Relaxed structures: ScTaMo2

Biaxial strain was applied to ScTaMo2 in the (001) plane. Positive strain is tensile. Indices refer to the conventional cell of the ordered crystal (P2/m). The atoms and the rest of the lattice relaxed, so that the only stress is the imposed one.

ScTaMo2 (P2/m), -2% biaxial strain in the (001) plane, relaxed in PBE (VASP):
{"group": "P2/m", "cell": {"a": 2.781, "b": 4.39, "c": 5.683, "beta": 97.86}, "sites": [["Mo", "2m", 0.2631, 0, 0.2442], ["Sc", "1f", 0, 0.5, 0.5], ["Ta", "1e", 0.5, 0.5, 0]]}

ScTaMo2 (P2/m), -1% biaxial strain in the (001) plane, relaxed in PBE (VASP):
{"group": "P2/m", "cell": {"a": 2.809, "b": 4.435, "c": 5.622, "beta": 98.02}, "sites": [["Mo", "2m", 0.2631, 0, 0.2444], ["Sc", "1f", 0, 0.5, 0.5], ["Ta", "1e", 0.5, 0.5, 0]]}

ScTaMo2 (P2/m), +1% biaxial strain in the (001) plane, relaxed in PBE (VASP):
{"group": "P2/m", "cell": {"a": 2.866, "b": 4.524, "c": 5.506, "beta": 98.39}, "sites": [["Mo", "2m", 0.2633, 0, 0.2451], ["Sc", "1f", 0, 0.5, 0.5], ["Ta", "1e", 0.5, 0.5, 0]]}

ScTaMo2 (P2/m), +2% biaxial strain in the (001) plane, relaxed in PBE (VASP):
{"group": "P2/m", "cell": {"a": 2.894, "b": 4.569, "c": 5.45, "beta": 98.61}, "sites": [["Mo", "2m", 0.2637, 0, 0.2454], ["Sc", "1f", 0, 0.5, 0.5], ["Ta", "1e", 0.5, 0.5, 0]]}

ScTaMo2 (P2/m), +2% biaxial strain in the (001) plane, other dimensions held, relaxed in PBE (VASP):
{"group": "P2/m", "cell": {"a": 2.894, "b": 4.569, "c": 5.565, "beta": 98.37}, "sites": [["Mo", "2m", 0.2641, 0, 0.2435], ["Sc", "1f", 0, 0.5, 0.5], ["Ta", "1e", 0.5, 0.5, 0]]}
